Crystal record: BaLaSi2Ge2 (P-3m1)

BaLaSi2Ge2 was built from BaLaAl2Ge2 (P-3m1) by replacing Al by Si.

Structure relaxed by r2SCAN in our DFT code. Relaxed separately: PBEsol (our DFT code).

Computing times, on virtual CPUs of a shared Intel Xeon server
Method | k-points | One run
r2SCAN (our DFT code) | 9×9×4 | 1.7 min on 1 CPU
PBEsol (our DFT code) | 9×9×4 | 68 s on 1 CPU
SCAN+rVV10 (VASP) | 9×9×4 | not given
r2SCAN+D3(BJ) (VASP) | 9×9×4 | not given
HSE06 (our DFT code) | 7×7×3 | 2 min on 2 CPUs
One run is the wall time to compute the 6-atom cell from scratch, at fixed geometry with those k-points, plus any analysis of its bands, orbitals and charges, which differs between methods.

The plasma energy is the unscreened one, from the bands' slopes on the Fermi surface, which was sampled on a fine grid of its own, and not on the k-mesh. It is not the plasmon's energy, which is shifted by transitions between bands. Among metals that have been measured, Drude fits to optical data mostly come within 10% of such values for simple and noble metals. They are up to about 40% lower for transition metals and their compounds, and lower still for strongly correlated ones. The mean over directions is a root mean square, and can be far from the value in any one direction: here the values in the basal plane and along c differ by a factor of up to 1.8. The resistivity is only the part that phonons cause in a perfect, ordered crystal, by the Boltzmann equation with harmonic phonons and no thermal expansion. In tests, half of 74 compounds measured 1.1 to 2 times r2SCAN's value, or 1.2 to 2.1 times PBEsol's, in part from their defects. A quarter measured more, carbides often several times as much, and a few about a third less than was computed. The mean over directions is the inverse of the mean conductivity, and is near a polycrystal's value.

The crystal is trigonal (P-3m1). Its primitive cell in POSCAR format:
BaLaSi2Ge2
1.0
4.1768 0 0
-2.0884 3.6172 0
0 0 9.8268
Si Ge Ba La
2 2 1 1
Direct
0.3333 0.6667 0.2984
0.6667 0.3333 0.7016
0.3333 0.6667 0.7684
0.6667 0.3333 0.2316
0 0 0
0 0 0.5

Property | r2SCAN | PBEsol
Formation energy (eV/atom) | −0.575 | −0.578
Volume per atom (Å³) | 24.74 | 23.83
Resistivity from phonons at 300 K (mean over directions), in μΩ cm | 60.8 | 43.3
Drude plasma energy (mean over directions), in eV | 4.54 | 4.72

It has no band gap in r2SCAN. It has none in HSE06 either.

At 0 K, r2SCAN finds no imaginary vibration in a supercell of 192 atoms.